Relaxed structures: PbSnSeTe

Films of PbSnSeTe with (11-20) faces were cut to different thicknesses. Each has the bulk's composition, and bare surfaces. The in-plane lattice was held at the bulk's, and all atoms relaxed.

The (11-20) surface of PbSnSeTe (R3m), 8.7 Å film, relaxed in PBEsol (VASP):
16
Lattice="7.5832 0.0016 0 -2.5319 7.1524 0 0 0 19.5584" pbc="T T F"
Te 1.288 1.838 6.396
Pb 6.234 3.509 6.633
Se 3.681 5.364 6.595
Sn 1.461 7.146 6.698
Pb 7.519 0.015 8.436
Sn 2.614 3.574 8.398
Se 4.981 1.787 8.561
Te 0.012 5.385 8.601
Te 1.278 1.809 10.957
Se 3.715 5.363 10.998
Pb 6.253 3.592 11.123
Sn 1.348 7.151 11.161
Sn 2.727 3.57 12.86
Pb 4.968 7.085 12.925
Se 4.947 1.787 12.964
Te 0.022 5.414 13.162
